Relaxed structures: SrMg2F6

In SrMg2F6, one Mg atom in 6 was replaced by Cu or Cd. All runs used one cell of 27 atoms, in which the atoms and the lattice relaxed.

SrMg2F6 (P-31m), relaxed in HSE06 (VASP):
{"group": "P-31m", "cell": {"a": 5.247, "c": 5.199}, "sites": [["F", "6k", 0, 0.3678, 0.2915], ["Mg", "2d", "1/3", "2/3", 0.5], ["Sr", "1a", 0, 0, 0]]}

SrMg2F6 (P-31m), relaxed in optPBE-vdW (VASP):
{"group": "P-31m", "cell": {"a": 5.3, "c": 5.201}, "sites": [["F", "6k", 0, 0.3687, 0.289], ["Mg", "2d", "1/3", "2/3", 0.5], ["Sr", "1a", 0, 0, 0]]}

Cu substituting for Mg in SrMg2F6 (P-31m), 1 in 6, spin-polarized, relaxed in HSE06 (VASP):
27
Lattice="2.6373 -4.568 -5.179 -5.2557 0.0562 -5.219 2.5792 4.5797 -5.219" pbc="T T T"
F -1.713 2.973 -11.967
F -1.668 -2.79 -11.934
F 3.351 0.009 -11.93
F 1.012 1.614 -11.812
Sr -0.057 -0.004 -10.401
F 1.632 -2.847 -8.879
F 1.886 0.014 -8.888
F -0.985 1.727 -8.921
F 1.638 2.905 -8.893
F -1.012 -1.686 -8.835
Mg -2.673 1.596 -7.886
Cu -2.665 -1.493 -7.812
Mg 2.609 -1.491 -7.805
Mg 2.566 1.527 -7.812
Mg -0.026 3.073 -7.818
Mg 0.007 -3.045 -7.737
F -2.005 0.035 -6.789
F 0.964 -1.648 -6.703
F 3.296 0.034 -6.731
F 0.916 1.695 -6.736
F -1.689 2.905 -6.745
Sr -0.071 0.021 -5.223
Sr -5.211 0.082 -5.222
F 1.864 0.137 -3.812
F 1.679 -2.901 -3.657
F -3.29 0.019 -3.69
F 1.644 2.966 -3.693

Cu substituting for Mg in SrMg2F6 (P-31m), 1 in 6, spin-polarized, relaxed in PBEsol (VASP):
27
Lattice="2.6296 -4.5547 -5.1373 -5.2378 0.0641 -5.1828 2.5634 4.5682 -5.1828" pbc="T T T"
F -1.708 2.98 -11.873
F -1.667 -2.776 -11.845
F 3.344 0.015 -11.825
F 1.004 1.612 -11.692
Sr -0.068 -0.003 -10.326
F -0.977 1.723 -8.866
F 1.615 -2.836 -8.825
F -1.018 -1.676 -8.774
F 1.873 0.02 -8.838
F 1.633 2.909 -8.829
Cu -2.66 -1.484 -7.755
Mg 2.598 -1.483 -7.755
Mg 2.552 1.525 -7.755
Mg -2.669 1.593 -7.845
Mg -0.03 3.069 -7.755
Mg 0 -3.031 -7.665
F -2.005 0.034 -6.736
F 3.291 0.038 -6.68
F 0.908 1.69 -6.671
F -1.693 2.895 -6.685
F 0.959 -1.63 -6.643
Sr -0.081 0.02 -5.184
Sr -5.181 0.097 -5.186
F 1.854 0.141 -3.818
F -3.283 0.022 -3.665
F 1.64 2.966 -3.685
F 1.681 -2.892 -3.637

Cu substituting for Mg in SrMg2F6 (P-31m), 1 in 6, spin-polarized, relaxed in r2SCAN (VASP):
27
Lattice="2.6204 -4.5387 -5.1602 -5.2221 0.0578 -5.202 2.561 4.5514 -5.202" pbc="T T T"
F -1.655 -2.765 -11.901
F 3.328 0.012 -11.879
F -1.706 2.948 -11.92
F 1.011 1.623 -11.748
Sr -0.069 -0.008 -10.365
F 1.614 -2.823 -8.853
F 1.873 0.016 -8.866
F -0.976 1.726 -8.895
F 1.626 2.888 -8.856
F -1.009 -1.687 -8.807
Mg -2.655 1.588 -7.871
Cu -2.654 -1.485 -7.785
Mg 2.593 -1.479 -7.787
Mg 2.544 1.516 -7.785
Mg -0.025 3.056 -7.784
Mg 0.007 -3.023 -7.7
F -2.006 0.04 -6.764
F 0.966 -1.637 -6.676
F 3.274 0.035 -6.715
F 0.91 1.685 -6.705
F -1.679 2.88 -6.718
Sr -0.082 0.015 -5.206
Sr -5.165 0.091 -5.205
F 1.871 0.135 -3.823
F 1.66 -2.881 -3.65
F -3.263 0.02 -3.67
F 1.633 2.947 -3.692

Cu substituting for Mg in SrMg2F6 (P-31m), 1 in 6, spin-polarized, relaxed in optPBE-vdW (VASP):
27
Lattice="2.6657 -4.6171 -5.1752 -5.3094 0.0671 -5.2229 2.5966 4.6316 -5.2229" pbc="T T T"
F -1.741 3.003 -11.951
F -1.684 -2.799 -11.934
F 3.388 0.013 -11.911
F 1.033 1.639 -11.774
Sr -0.076 0 -10.404
F 1.64 -2.87 -8.893
F 1.896 0.018 -8.906
F -0.996 1.762 -8.939
F 1.649 2.942 -8.896
F -1.027 -1.714 -8.847
Mg -2.706 1.628 -7.908
Cu -2.7 -1.504 -7.814
Mg 2.633 -1.501 -7.817
Mg 2.576 1.542 -7.814
Mg -0.031 3.113 -7.811
Mg 0.01 -3.076 -7.719
F -2.045 0.05 -6.781
F 0.981 -1.662 -6.689
F 3.325 0.039 -6.732
F 0.916 1.715 -6.722
F -1.713 2.937 -6.735
Sr -0.086 0.016 -5.224
Sr -5.243 0.105 -5.226
F 1.888 0.157 -3.853
F 1.683 -2.927 -3.677
F -3.313 0.023 -3.694
F 1.658 3.009 -3.716

Cd substituting for Mg in SrMg2F6 (P-31m), 1 in 6, relaxed in HSE06 (VASP):
{"group": "R32", "cell": {"a": 9.269, "c": 15.548}, "sites": [["Cd", "3b", 0, 0, 0.5], ["F", "18f", 0.0827, 0.2075, 0.2371], ["F", "18f", 0.09, 0.2342, 0.5741], ["F", "18f", 0.0994, 0.2105, 0.9005], ["Mg", "6c", 0, 0, 0.1672], ["Mg", "9e", 0, 0.3465, 0.5], ["Sr", "9d", 0, 0.6636, 0]]}

Cd substituting for Mg in SrMg2F6 (P-31m), 1 in 6, relaxed in PBEsol (VASP):
{"group": "R32", "cell": {"a": 9.237, "c": 15.409}, "sites": [["Cd", "3b", 0, 0, 0.5], ["F", "18f", 0.0835, 0.2076, 0.2371], ["F", "18f", 0.089, 0.2334, 0.5754], ["F", "18f", 0.1003, 0.2114, 0.9017], ["Mg", "6c", 0, 0, 0.1662], ["Mg", "9e", 0, 0.3464, 0.5], ["Sr", "9d", 0, 0.6618, 0]]}

Cd substituting for Mg in SrMg2F6 (P-31m), 1 in 6, relaxed in r2SCAN (VASP):
{"group": "R32", "cell": {"a": 9.213, "c": 15.458}, "sites": [["Cd", "3a", 0, 0, 0], ["F", "18f", 0.0813, 0.2063, 0.7366], ["F", "18f", 0.0871, 0.2338, 0.0753], ["F", "18f", 0.1006, 0.2111, 0.4013], ["Mg", "6c", 0, 0, 0.3342], ["Mg", "9d", 0, 0.3476, 0], ["Sr", "9e", 0, 0.6605, 0.5]]}

Cd substituting for Mg in SrMg2F6 (P-31m), 1 in 6, relaxed in optPBE-vdW (VASP):
{"group": "R32", "cell": {"a": 9.361, "c": 15.525}, "sites": [["Cd", "3b", 0, 0, 0.5], ["F", "18f", 0.082, 0.2067, 0.2373], ["F", "18f", 0.0879, 0.2337, 0.5758], ["F", "18f", 0.0998, 0.2109, 0.9019], ["Mg", "6c", 0, 0, 0.166], ["Mg", "9e", 0, 0.347, 0.5], ["Sr", "9d", 0, 0.6612, 0]]}
